Relaxed structures: Sn2SSe2Te

In Sn2SSe2Te, every Sn atom was replaced by Ti, Zr or Re. Each began in the structure of Sn2SSe2Te, and the atoms and the lattice relaxed within its symmetry.

Sn2SSe2Te (P3m1), unstable to distortion according to a learned potential, relaxed in rVV10:
{"group": "P3m1", "cell": {"a": 3.936, "c": 12.586}, "sites": [["S", "1a", 0, 0, 0.3859], ["Se", "1c", "2/3", "1/3", 0.6111], ["Se", "1c", "2/3", "1/3", 0.919], ["Sn", "1a", 0, 0, 0.7385], ["Sn", "1c", "2/3", "1/3", 0.2728], ["Te", "1a", 0, 0, 0.0726]]}

Ti2SSe2Te (P3m1), relaxed in rVV10:
{"group": "P3m1", "cell": {"a": 3.551, "c": 12.967}, "sites": [["S", "1a", 0, 0, 0.3772], ["Se", "1c", "2/3", "1/3", 0.6157], ["Se", "1c", "2/3", "1/3", 0.8655], ["Te", "1a", 0, 0, 0.1237], ["Ti", "1a", 0, 0, 0.7405], ["Ti", "1c", "2/3", "1/3", 0.2773]]}

Zr2SSe2Te (P3m1), relaxed in rVV10:
{"group": "P3m1", "cell": {"a": 3.758, "c": 13.09}, "sites": [["S", "1a", 0, 0, 0.3818], ["Se", "1c", "2/3", "1/3", 0.6116], ["Se", "1c", "2/3", "1/3", 0.8701], ["Te", "1a", 0, 0, 0.1197], ["Zr", "1a", 0, 0, 0.741], ["Zr", "1c", "2/3", "1/3", 0.2758]]}

Re2SSe2Te (P3m1), spin-polarized, unstable to distortion according to a learned potential, relaxed in rVV10:
{"group": "P3m1", "cell": {"a": 3.382, "c": 13.036}, "sites": [["Re", "1a", 0, 0, 0.7409], ["Re", "1c", "2/3", "1/3", 0.2747], ["S", "1a", 0, 0, 0.3818], ["Se", "1c", "2/3", "1/3", 0.6158], ["Se", "1c", "2/3", "1/3", 0.8681], ["Te", "1a", 0, 0, 0.1186]]}

Re2SSe2Te (P3m1), held on the lattice of Sn2SSe2Te, relaxed in rVV10:
{"group": "P3m1", "cell": {"a": 3.936, "c": 12.584}, "sites": [["Re", "1a", 0, 0, 0.7444], ["Re", "1c", "2/3", "1/3", 0.2671], ["S", "1a", 0, 0, 0.3668], ["Se", "1c", "2/3", "1/3", 0.6279], ["Se", "1c", "2/3", "1/3", 0.8607], ["Te", "1a", 0, 0, 0.1332]]}
